Relaxed structures: CaSiO3

In CaSiO3, one Ca atom in 8 was replaced by Fe, Pd or Au. All runs used one cell of 40 atoms, in which the atoms and the lattice relaxed.

Fe substituting for Ca in CaSiO3 (Pm-3m), 1 in 8, spin-polarized, relaxed in r2SCAN (VASP) (doubtful: the cell's symmetry or starting geometry may have kept it from a lower structure):
{"group": "Pm-3m", "cell": {"a": 7.134}, "sites": [["Ca", "1b", 0.5, 0.5, 0.5], ["Ca", "3c", 0, 0.5, 0.5], ["Ca", "3d", 0, 0, 0.5], ["Fe", "1a", 0, 0, 0], ["O", "12i", 0, 0.2483, 0.2483], ["O", "12j", 0.2493, 0.2493, 0.5], ["Si", "8g", 0.2489, 0.2489, 0.2489]]}

Fe substituting for Ca in CaSiO3 (Pm-3m), 1 in 8, spin-polarized, relaxed in PBEsol (VASP) (doubtful: the cell's symmetry or starting geometry may have kept it from a lower structure):
{"group": "Pm-3m", "cell": {"a": 7.133}, "sites": [["Ca", "1b", 0.5, 0.5, 0.5], ["Ca", "3c", 0, 0.5, 0.5], ["Ca", "3d", 0, 0, 0.5], ["Fe", "1a", 0, 0, 0], ["O", "12i", 0, 0.2485, 0.2485], ["O", "12j", 0.2494, 0.2494, 0.5], ["Si", "8g", 0.2489, 0.2489, 0.2489]]}

Pd substituting for Ca in CaSiO3 (Pm-3m), 1 in 8, spin-polarized, relaxed in r2SCAN (VASP) (doubtful: the cell's symmetry or starting geometry may have kept it from a lower structure):
{"group": "Pm-3m", "cell": {"a": 7.151}, "sites": [["Ca", "1b", 0.5, 0.5, 0.5], ["Ca", "3c", 0, 0.5, 0.5], ["Ca", "3d", 0, 0, 0.5], ["O", "12i", 0, 0.2515, 0.2515], ["O", "12j", 0.2501, 0.2501, 0.5], ["Pd", "1a", 0, 0, 0], ["Si", "8g", 0.2496, 0.2496, 0.2496]]}

Pd substituting for Ca in CaSiO3 (Pm-3m), 1 in 8, spin-polarized, relaxed in PBEsol (VASP) (doubtful: the cell's symmetry or starting geometry may have kept it from a lower structure):
{"group": "Pm-3m", "cell": {"a": 7.149}, "sites": [["Ca", "1b", 0.5, 0.5, 0.5], ["Ca", "3c", 0, 0.5, 0.5], ["Ca", "3d", 0, 0, 0.5], ["O", "12i", 0, 0.2519, 0.2519], ["O", "12j", 0.2501, 0.2501, 0.5], ["Pd", "1a", 0, 0, 0], ["Si", "8g", 0.2495, 0.2495, 0.2495]]}

Au substituting for Ca in CaSiO3 (Pm-3m), 1 in 8, spin-polarized, relaxed in r2SCAN (VASP) (doubtful: the cell's symmetry or starting geometry may have kept it from a lower structure):
{"group": "Pm-3m", "cell": {"a": 7.163}, "sites": [["Au", "1a", 0, 0, 0], ["Ca", "1b", 0.5, 0.5, 0.5], ["Ca", "3c", 0, 0.5, 0.5], ["Ca", "3d", 0, 0, 0.5], ["O", "12i", 0, 0.2539, 0.2539], ["O", "12j", 0.2507, 0.2507, 0.5], ["Si", "8g", 0.25, 0.25, 0.25]]}

Au substituting for Ca in CaSiO3 (Pm-3m), 1 in 8, spin-polarized, relaxed in PBEsol (VASP) (doubtful: the cell's symmetry or starting geometry may have kept it from a lower structure):
{"group": "Pm-3m", "cell": {"a": 7.161}, "sites": [["Au", "1a", 0, 0, 0], ["Ca", "1b", 0.5, 0.5, 0.5], ["Ca", "3c", 0, 0.5, 0.5], ["Ca", "3d", 0, 0, 0.5], ["O", "12i", 0, 0.2544, 0.2544], ["O", "12j", 0.2509, 0.2509, 0.5], ["Si", "8g", 0.2499, 0.2499, 0.2499]]}
